Relaxed structures: FeNb2O6

In FeNb2O6, a fraction x of the Nb atoms was replaced by Ta. Every composition used one cell of 9 atoms with 2 of these sites, and the atoms and the lattice relaxed.

FeNb2O6 (C2/m), spin-polarized, relaxed in PBEsol (VASP):
{"group": "C2/m", "cell": {"a": 9.765, "b": 3.743, "c": 6.546, "beta": 114.48}, "sites": [["Fe", "2a", 0, 0, 0], ["Nb", "4i", 0.184, 0, 0.6491], ["O", "4i", 0.0142, 0, 0.7118], ["O", "4i", 0.1499, 0.5, 0.0904], ["O", "4i", 0.1932, 0.5, 0.5646]]}

FeNb2O6 (C2/m), spin-polarized, relaxed in r2SCAN (VASP):
{"group": "C2/m", "cell": {"a": 9.809, "b": 3.765, "c": 6.598, "beta": 114.26}, "sites": [["Fe", "2a", 0, 0, 0], ["Nb", "4i", 0.1843, 0, 0.6493], ["O", "4i", 0.0153, 0, 0.7112], ["O", "4i", 0.1526, 0.5, 0.0927], ["O", "4i", 0.1943, 0.5, 0.5667]]}

FeTaNbO6 (Cm), spin-polarized, relaxed in PBEsol (VASP):
{"group": "Cm", "cell": {"a": 9.778, "b": 3.757, "c": 6.547, "beta": 114.7}, "sites": [["Fe", "2a", 0.4965, 0.5, 0.9974], ["Nb", "2a", 0.3168, 0.5, 0.3516], ["O", "2a", 0.014, 0, 0.7114], ["O", "2a", 0.1517, 0.5, 0.091], ["O", "2a", 0.1931, 0.5, 0.565], ["O", "2a", 0.3051, 0, 0.4351], ["O", "2a", 0.3513, 0, 0.9116], ["O", "2a", 0.4878, 0.5, 0.2913], ["Ta", "2a", 0.1837, 0, 0.6456]]}

FeTaNbO6 (Cm), spin-polarized, relaxed in r2SCAN (VASP):
{"group": "Cm", "cell": {"a": 9.818, "b": 3.775, "c": 6.595, "beta": 114.5}, "sites": [["Fe", "2a", 0.4965, 0.5, 0.997], ["Nb", "2a", 0.3166, 0.5, 0.3515], ["O", "2a", 0.0151, 0, 0.7107], ["O", "2a", 0.1542, 0.5, 0.0933], ["O", "2a", 0.1941, 0.5, 0.5671], ["O", "2a", 0.3041, 0, 0.4337], ["O", "2a", 0.3487, 0, 0.9091], ["O", "2a", 0.4867, 0.5, 0.2918], ["Ta", "2a", 0.184, 0, 0.6458]]}
